Computed properties of LaTaSi (P4/nmm)

LaTaSi was built from LaZrSi (P4/nmm) by replacing Zr by Ta.

How was it computed?
Structure relaxed by r2SCAN in our DFT code. Relaxed separately: PBEsol (our DFT code).

Computing times, on virtual CPUs of a shared AMD EPYC server
Method | k-points | One run
r2SCAN (our DFT code) | 9×9×5 | 43 s on 1 CPU
PBEsol (our DFT code) | 9×9×5 | 30 s on 1 CPU
LAK (VASP) | 9×9×5 | not given
mBEEF (VASP) | 9×9×5 | not given
HSE06 (our DFT code) | 7×7×4 | 82 s on 2 CPUs
One run is the wall time to compute the 6-atom cell from scratch, at fixed geometry with those k-points, plus any analysis of its bands, orbitals and charges, which differs between methods.

The plasma energy is the unscreened one, from the bands' slopes on the Fermi surface, which was sampled on a fine grid of its own, and not on the k-mesh. It is not the plasmon's energy, which is shifted by transitions between bands. Among metals that have been measured, Drude fits to optical data mostly come within 10% of such values for simple and noble metals. They are up to about 40% lower for transition metals and their compounds, and lower still for strongly correlated ones. The mean over directions is a root mean square. Spin-orbit coupling can matter with Ta: in tests on metals with 5d elements, it lowered the plasma energy by 5% typically and 17% at most. The resistivity is only the part that phonons cause in a perfect, ordered crystal, by the Boltzmann equation with harmonic phonons and no thermal expansion. In tests, half of 74 compounds measured 1.1 to 2 times r2SCAN's value, or 1.2 to 2.1 times PBEsol's, in part from their defects. A quarter measured more, carbides often several times as much, and a few about a third less than was computed. Spin-orbit coupling is left out, and can matter with Ta: in tests with Ta, W, Re, Ir and Pt, leaving it out put the resistivity 4 to 36% low. The mean over directions is the inverse of the mean conductivity, and is near a polycrystal's value.

Where are the atoms?
Tetragonal, P4/nmm (No. 129, origin choice 1), with a = 4.051 Å, c = 8.448 Å
Si 2c (0, 1/2, 0.210)
Ta 2a (0, 0, 0)
La 2c (1/2, 0, 0.347)

What does the calculation predict?
Method | Formation energy (eV/atom) | Volume per atom (Å³) | Resistivity from phonons at 300 K (mean over directions), in μΩ cm | Drude plasma energy (mean over directions), in eV
r2SCAN | −0.561 | 23.11 | 42.6 | 3.03
PBEsol | −0.538 | 22.18 | 37.8 | 2.88

It has no band gap in r2SCAN, and the states at the Fermi level are mainly La d and Ta d. It has none in HSE06 either. MS-B86bl in the program VASP has no result, as it failed a test of convergence.

What is known of its stability?
At 0 K, r2SCAN finds no imaginary vibration in a supercell of 108 atoms, though the machine-learned potential PET-OMAD-S finds it unstable against strain.